Relaxed structures: Ga2Al3N5

Hydrostatic pressure was applied to Ga2Al3N5. The atoms and the lattice relaxed at each pressure.

Ga2Al3N5 (Imm2), at 5 GPa, relaxed in r2SCAN (VASP):
{"group": "Imm2", "cell": {"a": 3.105, "b": 15.523, "c": 4.382}, "sites": [["Al", "2a", 0, 0, 0.9995], ["Al", "4d", 0, 0.2005, 0], ["Ga", "4d", 0, 0.3991, 0.0001], ["N", "2b", 0, 0.5, 0.2601], ["N", "4d", 0, 0.1001, 0.237], ["N", "4d", 0, 0.2969, 0.258]]}

Ga2Al3N5 (Imm2), at 5 GPa, relaxed in PBEsol (VASP):
{"group": "Imm2", "cell": {"a": 3.107, "b": 15.529, "c": 4.381}, "sites": [["Al", "2b", 0, 0.5, 0.9996], ["Al", "4d", 0, 0.2995, 0], ["Ga", "4d", 0, 0.1008, 0], ["N", "2a", 0, 0, 0.2589], ["N", "4d", 0, 0.2027, 0.2571], ["N", "4d", 0, 0.3999, 0.2387]]}

Ga2Al3N5 (Imm2), at 10 GPa, relaxed in r2SCAN (VASP):
{"group": "Imm2", "cell": {"a": 3.083, "b": 15.417, "c": 4.35}, "sites": [["Al", "2a", 0, 0, 0.0005], ["Al", "4d", 0, 0.2005, 0], ["Ga", "4d", 0, 0.399, 0.9998], ["N", "2b", 0, 0.5, 0.7399], ["N", "4d", 0, 0.1001, 0.7631], ["N", "4d", 0, 0.2969, 0.7419]]}

Ga2Al3N5 (Imm2), at 10 GPa, relaxed in PBEsol (VASP):
{"group": "Imm2", "cell": {"a": 3.085, "b": 15.417, "c": 4.347}, "sites": [["Al", "2a", 0, 0, 0.9996], ["Al", "4d", 0, 0.2005, 0.9999], ["Ga", "4d", 0, 0.3992, 0.0001], ["N", "2b", 0, 0.5, 0.2588], ["N", "4d", 0, 0.1001, 0.2386], ["N", "4d", 0, 0.2973, 0.2572]]}

Ga2Al3N5 (Imm2), at 15 GPa, relaxed in r2SCAN (VASP):
{"group": "Imm2", "cell": {"a": 3.064, "b": 15.317, "c": 4.321}, "sites": [["Al", "2b", 0, 0.5, 0.0005], ["Al", "4d", 0, 0.2995, 0.0001], ["Ga", "4d", 0, 0.101, 0.9998], ["N", "2a", 0, 0, 0.7399], ["N", "4d", 0, 0.2031, 0.7418], ["N", "4d", 0, 0.3999, 0.7631]]}

Ga2Al3N5 (Imm2), at 15 GPa, relaxed in PBEsol (VASP):
{"group": "Imm2", "cell": {"a": 3.064, "b": 15.314, "c": 4.317}, "sites": [["Al", "2b", 0, 0.5, 0.0005], ["Al", "4d", 0, 0.2995, 0.0001], ["Ga", "4d", 0, 0.1009, 0.9999], ["N", "2a", 0, 0, 0.7412], ["N", "4d", 0, 0.2027, 0.7428], ["N", "4d", 0, 0.3999, 0.7614]]}

Ga2Al3N5 (Imm2), at 20 GPa, relaxed in r2SCAN (VASP):
{"group": "Imm2", "cell": {"a": 3.045, "b": 15.224, "c": 4.294}, "sites": [["Al", "2b", 0, 0.5, 0.9995], ["Al", "4d", 0, 0.2995, 0.9999], ["Ga", "4d", 0, 0.101, 0.0003], ["N", "2a", 0, 0, 0.2601], ["N", "4d", 0, 0.2031, 0.2583], ["N", "4d", 0, 0.3999, 0.2368]]}

Ga2Al3N5 (Imm2), at 20 GPa, relaxed in PBEsol (VASP):
{"group": "Imm2", "cell": {"a": 3.045, "b": 15.22, "c": 4.289}, "sites": [["Al", "2b", 0, 0.5, 0.9995], ["Al", "4d", 0, 0.2995, 0.9998], ["Ga", "4d", 0, 0.1009, 0.0002], ["N", "2a", 0, 0, 0.2588], ["N", "4d", 0, 0.2027, 0.2573], ["N", "4d", 0, 0.3999, 0.2385]]}
